Relaxed structures: Sn3PbO8

Biaxial strain was applied to Sn3PbO8 in the (001) plane. Positive strain is tensile. Indices refer to the conventional cell of the ordered crystal (Pm). The atoms and the rest of the lattice relaxed, so that the only stress is the imposed one.

Sn3PbO8 (Pm), relaxed in PBEsol (GPAW):
{"group": "Pm", "cell": {"a": 5.435, "b": 3.359, "c": 7.916, "beta": 90.02}, "sites": [["O", "1a", 0.1252, 0, 0.3602], ["O", "1a", 0.3964, 0, 0.8602], ["O", "1a", 0.6078, 0, 0.3898], ["O", "1a", 0.8858, 0, 0.8958], ["O", "1b", 0.1057, 0.5, 0.1172], ["O", "1b", 0.3919, 0.5, 0.601], ["O", "1b", 0.6248, 0.5, 0.144], ["O", "1b", 0.866, 0.5, 0.6363], ["Pb", "1b", 0.1458, 0.5, 0.8363], ["Sn", "1a", 0.6421, 0, 0.6569], ["Sn", "1a", 0.8546, 0, 0.1674], ["Sn", "1b", 0.3539, 0.5, 0.3349]]}

Sn3PbO8 (Pm), relaxed in revTPSS (VASP):
{"group": "Pm", "cell": {"a": 5.49, "b": 3.391, "c": 7.954, "beta": 90.49}, "sites": [["O", "1a", 0.1243, 0, 0.3619], ["O", "1a", 0.3963, 0, 0.8627], ["O", "1a", 0.6071, 0, 0.3892], ["O", "1a", 0.8835, 0, 0.8943], ["O", "1b", 0.1032, 0.5, 0.1173], ["O", "1b", 0.3958, 0.5, 0.6027], ["O", "1b", 0.622, 0.5, 0.1418], ["O", "1b", 0.8702, 0.5, 0.6333], ["Pb", "1b", 0.1471, 0.5, 0.8362], ["Sn", "1a", 0.6445, 0, 0.6585], ["Sn", "1a", 0.8522, 0, 0.1672], ["Sn", "1b", 0.3537, 0.5, 0.3349]]}

Sn3PbO8 (Pm), -2% biaxial strain in the (001) plane, relaxed in r2SCAN (VASP):
{"group": "Pm", "cell": {"a": 5.334, "b": 3.308, "c": 8.314, "beta": 91.98}, "sites": [["O", "1a", 0.1424, 0, 0.6511], ["O", "1a", 0.3735, 0, 0.1504], ["O", "1a", 0.6216, 0, 0.5917], ["O", "1a", 0.8819, 0, 0.1211], ["O", "1b", 0.1033, 0.5, 0.9104], ["O", "1b", 0.3901, 0.5, 0.3873], ["O", "1b", 0.592, 0.5, 0.8462], ["O", "1b", 0.8829, 0.5, 0.3586], ["Pb", "1a", 0.856, 0, 0.8432], ["Sn", "1a", 0.6498, 0, 0.3361], ["Sn", "1b", 0.1366, 0.5, 0.1664], ["Sn", "1b", 0.3698, 0.5, 0.6375]]}

Sn3PbO8 (Pm), -2% biaxial strain in the (001) plane, relaxed in PBEsol (GPAW):
{"group": "Pm", "cell": {"a": 5.328, "b": 3.292, "c": 8.282, "beta": 91.74}, "sites": [["O", "1a", 0.1393, 0, 0.6481], ["O", "1a", 0.3742, 0, 0.1488], ["O", "1a", 0.6218, 0, 0.5938], ["O", "1a", 0.8816, 0, 0.1198], ["O", "1b", 0.1061, 0.5, 0.9077], ["O", "1b", 0.3906, 0.5, 0.388], ["O", "1b", 0.592, 0.5, 0.8495], ["O", "1b", 0.8837, 0.5, 0.3596], ["Pb", "1a", 0.8562, 0, 0.842], ["Sn", "1a", 0.6485, 0, 0.3362], ["Sn", "1b", 0.1364, 0.5, 0.166], ["Sn", "1b", 0.3693, 0.5, 0.6405]]}

Sn3PbO8 (Pm), -1% biaxial strain in the (001) plane, relaxed in r2SCAN (VASP):
{"group": "Pm", "cell": {"a": 5.387, "b": 3.342, "c": 8.047, "beta": 90.57}, "sites": [["O", "1a", 0.1341, 0, 0.641], ["O", "1a", 0.3777, 0, 0.1462], ["O", "1a", 0.6115, 0, 0.5985], ["O", "1a", 0.8923, 0, 0.1186], ["O", "1b", 0.11, 0.5, 0.8992], ["O", "1b", 0.392, 0.5, 0.3892], ["O", "1b", 0.597, 0.5, 0.8558], ["O", "1b", 0.8792, 0.5, 0.359], ["Pb", "1a", 0.8524, 0, 0.8397], ["Sn", "1a", 0.6493, 0, 0.3366], ["Sn", "1b", 0.1454, 0.5, 0.1658], ["Sn", "1b", 0.359, 0.5, 0.6503]]}

Sn3PbO8 (Pm), -1% biaxial strain in the (001) plane, relaxed in PBEsol (GPAW):
{"group": "Pm", "cell": {"a": 5.381, "b": 3.325, "c": 8.042, "beta": 90.4}, "sites": [["O", "1a", 0.1326, 0, 0.6389], ["O", "1a", 0.3776, 0, 0.1449], ["O", "1a", 0.612, 0, 0.5995], ["O", "1a", 0.8913, 0, 0.1179], ["O", "1b", 0.1121, 0.5, 0.8981], ["O", "1b", 0.3919, 0.5, 0.3895], ["O", "1b", 0.5979, 0.5, 0.8579], ["O", "1b", 0.8795, 0.5, 0.3602], ["Pb", "1a", 0.8536, 0, 0.8387], ["Sn", "1a", 0.6476, 0, 0.3363], ["Sn", "1b", 0.1442, 0.5, 0.166], ["Sn", "1b", 0.3598, 0.5, 0.6522]]}

Sn3PbO8 (Pm), +1% biaxial strain in the (001) plane, relaxed in r2SCAN (VASP):
{"group": "Pm", "cell": {"a": 5.496, "b": 3.41, "c": 7.805, "beta": 90.25}, "sites": [["O", "1a", 0.1298, 0, 0.3589], ["O", "1a", 0.3917, 0, 0.8599], ["O", "1a", 0.6077, 0, 0.39], ["O", "1a", 0.885, 0, 0.8953], ["O", "1b", 0.1031, 0.5, 0.1171], ["O", "1b", 0.3954, 0.5, 0.6011], ["O", "1b", 0.6275, 0.5, 0.1449], ["O", "1b", 0.8631, 0.5, 0.6364], ["Pb", "1b", 0.1464, 0.5, 0.8348], ["Sn", "1a", 0.644, 0, 0.6593], ["Sn", "1a", 0.8526, 0, 0.1686], ["Sn", "1b", 0.3537, 0.5, 0.3335]]}

Sn3PbO8 (Pm), +1% biaxial strain in the (001) plane, relaxed in PBEsol (GPAW):
{"group": "Pm", "cell": {"a": 5.49, "b": 3.392, "c": 7.815, "beta": 90.17}, "sites": [["O", "1a", 0.1296, 0, 0.3601], ["O", "1a", 0.3914, 0, 0.8612], ["O", "1a", 0.6075, 0, 0.39], ["O", "1a", 0.8851, 0, 0.8951], ["O", "1b", 0.1045, 0.5, 0.1168], ["O", "1b", 0.3938, 0.5, 0.6015], ["O", "1b", 0.6284, 0.5, 0.1438], ["O", "1b", 0.8626, 0.5, 0.6354], ["Pb", "1b", 0.1447, 0.5, 0.8341], ["Sn", "1a", 0.642, 0, 0.6599], ["Sn", "1a", 0.855, 0, 0.1691], ["Sn", "1b", 0.3553, 0.5, 0.333]]}

Sn3PbO8 (Pm), +2% biaxial strain in the (001) plane, relaxed in r2SCAN (VASP) (doubtful: two programs disagree under PBEsol):
{"group": "Pm", "cell": {"a": 5.551, "b": 3.443, "c": 7.709, "beta": 90.39}, "sites": [["O", "1a", 0.134, 0, 0.3586], ["O", "1a", 0.3869, 0, 0.8605], ["O", "1a", 0.6076, 0, 0.3903], ["O", "1a", 0.884, 0, 0.895], ["O", "1b", 0.1024, 0.5, 0.1167], ["O", "1b", 0.3971, 0.5, 0.6015], ["O", "1b", 0.6311, 0.5, 0.145], ["O", "1b", 0.8599, 0.5, 0.6358], ["Pb", "1b", 0.1452, 0.5, 0.8325], ["Sn", "1a", 0.6436, 0, 0.6622], ["Sn", "1a", 0.8532, 0, 0.1703], ["Sn", "1b", 0.3551, 0.5, 0.3315]]}

Sn3PbO8 (Pm), +2% biaxial strain in the (001) plane, relaxed in PBEsol (GPAW) (doubtful: two programs disagree under PBEsol):
{"group": "Pm", "cell": {"a": 5.544, "b": 3.426, "c": 7.72, "beta": 90.31}, "sites": [["O", "1a", 0.134, 0, 0.3599], ["O", "1a", 0.3865, 0, 0.8619], ["O", "1a", 0.6074, 0, 0.3902], ["O", "1a", 0.8844, 0, 0.8947], ["O", "1b", 0.1035, 0.5, 0.1165], ["O", "1b", 0.3955, 0.5, 0.6019], ["O", "1b", 0.6322, 0.5, 0.1437], ["O", "1b", 0.8592, 0.5, 0.6348], ["Pb", "1b", 0.1434, 0.5, 0.8318], ["Sn", "1a", 0.6415, 0, 0.6627], ["Sn", "1a", 0.8556, 0, 0.1708], ["Sn", "1b", 0.3569, 0.5, 0.3311]]}

Sn3PbO8 (Pm), +2% biaxial strain in the (001) plane, relaxed in revTPSS (VASP):
{"group": "Pm", "cell": {"a": 5.6, "b": 3.459, "c": 7.774, "beta": 90.66}, "sites": [["O", "1a", 0.1334, 0, 0.3616], ["O", "1a", 0.3861, 0, 0.8637], ["O", "1a", 0.6061, 0, 0.3893], ["O", "1a", 0.8832, 0, 0.894], ["O", "1b", 0.1018, 0.5, 0.1169], ["O", "1b", 0.3988, 0.5, 0.6032], ["O", "1b", 0.6309, 0.5, 0.142], ["O", "1b", 0.8617, 0.5, 0.6324], ["Pb", "1b", 0.1439, 0.5, 0.8318], ["Sn", "1a", 0.6422, 0, 0.6634], ["Sn", "1a", 0.8547, 0, 0.1706], ["Sn", "1b", 0.3572, 0.5, 0.331]]}

Sn3PbO8 (Pm), +2% biaxial strain in the (001) plane, other dimensions held, relaxed in r2SCAN (VASP):
{"group": "Pm", "cell": {"a": 5.551, "b": 3.443, "c": 7.911, "beta": 90.02}, "sites": [["O", "1a", 0.1349, 0, 0.3549], ["O", "1a", 0.3875, 0, 0.8545], ["O", "1a", 0.6089, 0, 0.3908], ["O", "1a", 0.8871, 0, 0.8986], ["O", "1b", 0.1089, 0.5, 0.1166], ["O", "1b", 0.3893, 0.5, 0.598], ["O", "1b", 0.6366, 0.5, 0.1499], ["O", "1b", 0.8522, 0.5, 0.6431], ["Pb", "1b", 0.141, 0.5, 0.835], ["Sn", "1a", 0.6359, 0, 0.657], ["Sn", "1a", 0.8596, 0, 0.1693], ["Sn", "1b", 0.3579, 0.5, 0.3323]]}

Sn3PbO8 (Pm), +2% biaxial strain in the (001) plane, other dimensions held, relaxed in PBEsol (GPAW):
{"group": "Pm", "cell": {"a": 5.544, "b": 3.426, "c": 7.916, "beta": 90.01}, "sites": [["O", "1a", 0.1474, 0, 0.6416], ["O", "1a", 0.363, 0, 0.1485], ["O", "1a", 0.6116, 0, 0.5988], ["O", "1a", 0.8905, 0, 0.1163], ["O", "1b", 0.1134, 0.5, 0.8979], ["O", "1b", 0.3911, 0.5, 0.3908], ["O", "1b", 0.6132, 0.5, 0.8561], ["O", "1b", 0.8649, 0.5, 0.3561], ["Pb", "1a", 0.8605, 0, 0.8343], ["Sn", "1a", 0.6404, 0, 0.3321], ["Sn", "1b", 0.1384, 0.5, 0.1695], ["Sn", "1b", 0.3656, 0.5, 0.6579]]}
